Relaxed structures: In2GaAlSb4

One point defect at a time was put into In2GaAlSb4: Sb vacancy (site 5 of 8); Sb vacancy (site 7 of 8). The perfect cell has 32 atoms. Its lattice was held, and the atoms relaxed.

In2GaAlSb4 (Pm), relaxed in r2SCAN:
{"group": "Pm", "cell": {"a": 7.784, "b": 4.494, "c": 14.909, "beta": 100.04}, "sites": [["Al", "1a", 0.2474, 0, 0.7515], ["Al", "1b", 0.4962, 0.5, 0.9962], ["Ga", "1a", 0.0004, 0, 0.9976], ["Ga", "1b", 0.0037, 0.5, 0.5037], ["In", "1a", 0.5, 0, 0.5022], ["In", "1a", 0.7519, 0, 0.2496], ["In", "1b", 0.2473, 0.5, 0.2467], ["In", "1b", 0.7548, 0.5, 0.7533], ["Sb", "1a", 0.0596, 0, 0.1773], ["Sb", "1a", 0.3095, 0, 0.936], ["Sb", "1a", 0.5522, 0, 0.6933], ["Sb", "1a", 0.8274, 0, 0.4437], ["Sb", "1b", 0.0741, 0.5, 0.6868], ["Sb", "1b", 0.3001, 0.5, 0.438], ["Sb", "1b", 0.5594, 0.5, 0.179], ["Sb", "1b", 0.816, 0.5, 0.945]]}

In2GaAlSb4 (Pm), relaxed in PBEsol:
{"group": "Pm", "cell": {"a": 7.751, "b": 4.474, "c": 14.846, "beta": 100.06}, "sites": [["Al", "1a", 0.4962, 0, 0.9958], ["Al", "1b", 0.2472, 0.5, 0.7516], ["Ga", "1a", 0.003, 0, 0.5035], ["Ga", "1b", 0.0004, 0.5, 0.9973], ["In", "1a", 0.2478, 0, 0.247], ["In", "1a", 0.7552, 0, 0.7535], ["In", "1b", 0.5002, 0.5, 0.5022], ["In", "1b", 0.752, 0.5, 0.2497], ["Sb", "1a", 0.0738, 0, 0.6866], ["Sb", "1a", 0.2999, 0, 0.4381], ["Sb", "1a", 0.5595, 0, 0.179], ["Sb", "1a", 0.8164, 0, 0.9451], ["Sb", "1b", 0.0595, 0.5, 0.1774], ["Sb", "1b", 0.3093, 0.5, 0.9362], ["Sb", "1b", 0.5524, 0.5, 0.6933], ["Sb", "1b", 0.827, 0.5, 0.4435]]}

A neutral Sb vacancy (site 5 of 8) in In2GaAlSb4 (Pm), 32-atom cell, relaxed in r2SCAN:
31
Lattice="0 -8.9879 0 7.7836 -4.494 -0.0014 -2.5972 4.494 14.6814" pbc="T T T"
Ga 7.685 -4.494 0.253
Sb 1.231 -6.711 0.731
Sb 1.231 -2.277 0.731
Sb 5.175 -8.988 0.908
Sb 5.076 -4.494 0.902
Al 5.168 -8.988 3.618
In 1.224 -6.742 3.605
Al 5.174 -4.494 3.639
In 1.224 -2.246 3.605
Sb 2.651 -8.988 4.488
Sb 2.659 -4.494 4.526
Sb 6.349 -11.231 4.586
Sb 6.349 -6.745 4.586
In 2.638 -8.988 7.316
Ga 6.417 -6.702 7.296
Ga 6.417 -2.286 7.296
In 2.671 -4.494 7.417
Sb -0.111 -4.494 8.086
Sb -0.085 0 8.169
Sb 4.005 -6.782 8.409
Sb 4.005 -2.206 8.409
In 0.421 -4.494 10.857
In -0.217 0 11.048
In 4.24 -7.34 11.316
In 4.24 -1.648 11.316
Sb 4.909 -4.494 11.902
Sb 1.394 -6.853 11.982
Sb 1.394 -2.134 11.982
Ga 5.091 -4.494 14.522
Al 1.262 -6.692 14.648
Al 1.262 -2.296 14.648

A neutral Sb vacancy (site 5 of 8) in In2GaAlSb4 (Pm), 32-atom cell, relaxed in PBEsol:
31
Lattice="0 -8.9477 0 7.7514 -4.4738 -0.0022 -2.588 4.4738 14.6183" pbc="T T T"
Al 3.789 -6.752 0.005
Al 3.789 -2.196 0.005
Sb 1.166 -6.755 0.692
Sb 1.166 -2.193 0.692
Sb 5.155 -8.948 0.887
Sb 5.038 -4.474 0.85
Al 5.143 -8.948 3.585
In 1.201 -6.73 3.555
Al 5.164 -4.474 3.577
In 1.201 -2.218 3.555
Sb 2.645 -8.948 4.499
Sb 2.649 -4.474 4.479
Sb 6.318 -11.182 4.573
Sb 6.318 -6.713 4.573
In 2.652 -8.948 7.321
Ga 6.4 -6.675 7.275
Ga 6.4 -2.273 7.275
In 2.709 -4.474 7.384
Sb -0.072 -4.474 8.041
Sb -0.065 0 8.145
Sb 4.028 -6.763 8.466
Sb 4.028 -2.184 8.466
In 0.512 -4.474 10.792
In -0.23 0 11.001
In 4.232 -7.304 11.417
In 4.232 -1.643 11.417
Sb 4.885 -4.474 11.895
Sb 1.386 -6.84 11.955
Sb 1.386 -2.107 11.955
Ga 4.952 0 14.36
Ga 5.118 -4.474 14.517

A neutral Sb vacancy (site 7 of 8) in In2GaAlSb4 (Pm), 32-atom cell, relaxed in r2SCAN:
31
Lattice="0 -8.9879 0 7.7836 -4.494 -0.0014 -2.5972 4.494 14.6814" pbc="T T T"
Ga 0.052 -8.988 0.083
Al 3.914 -6.722 0.086
Ga 0.107 -4.494 0.105
Al 3.914 -2.266 0.086
Sb 5.251 -8.988 0.899
Sb 5.244 -4.494 0.948
Sb 1.348 -6.798 1.018
Sb 1.348 -2.19 1.018
Al 5.752 -8.988 3.51
Al 5.146 -4.494 3.651
In 1.456 -7.057 3.961
In 1.456 -1.93 3.961
Sb 2.632 -4.494 4.51
Sb 6.412 -11.288 4.647
Sb 6.412 -6.687 4.647
In 2.285 0 6.516
Ga 6.325 -6.766 7.348
In 2.643 -4.494 7.327
Ga 6.325 -2.221 7.348
Sb 3.793 -6.935 8.12
Sb -0.115 -4.494 8.143
Sb 3.793 -2.053 8.12
Sb -0.185 0 8.088
In 3.858 -6.776 10.985
In -0.048 -4.494 10.988
In 3.858 -2.212 10.985
In -0.007 0 10.958
Sb 5.18 -4.494 12.033
Sb 5.172 -8.988 12.102
Sb 1.273 -6.736 12.069
Sb 1.273 -2.252 12.069

A neutral Sb vacancy (site 7 of 8) in In2GaAlSb4 (Pm), 32-atom cell, relaxed in PBEsol:
31
Lattice="0 -8.9477 0 7.7514 -4.4738 -0.0022 -2.588 4.4738 14.6183" pbc="T T T"
Ga 0.06 -8.948 0.097
Al 3.887 -6.689 0.1
Ga 0.106 -4.474 0.117
Al 3.887 -2.258 0.1
Sb 5.226 -8.948 0.892
Sb 5.227 -4.474 0.949
Sb 1.334 -6.763 1.044
Sb 1.334 -2.185 1.044
Al 5.695 -8.948 3.513
Al 5.106 -4.474 3.649
In 1.473 -7.06 3.974
In 1.473 -1.887 3.974
Sb 2.585 -4.474 4.477
Sb 6.397 -11.246 4.627
Sb 6.397 -6.649 4.627
In 2.278 -8.948 6.424
Ga 6.3 -6.735 7.312
In 2.657 -4.474 7.283
Ga 6.3 -2.213 7.312
Sb -0.168 0 8.037
Sb 3.768 -6.929 8.074
Sb -0.101 -4.474 8.094
Sb 3.768 -2.018 8.074
In 3.844 -6.743 10.92
In -0.048 -4.474 10.918
In 3.844 -2.205 10.92
In -0.001 0 10.887
Sb 1.262 -6.705 12.019
Sb 5.159 -4.474 11.984
Sb 1.262 -2.243 12.019
Sb 5.147 -8.948 12.055
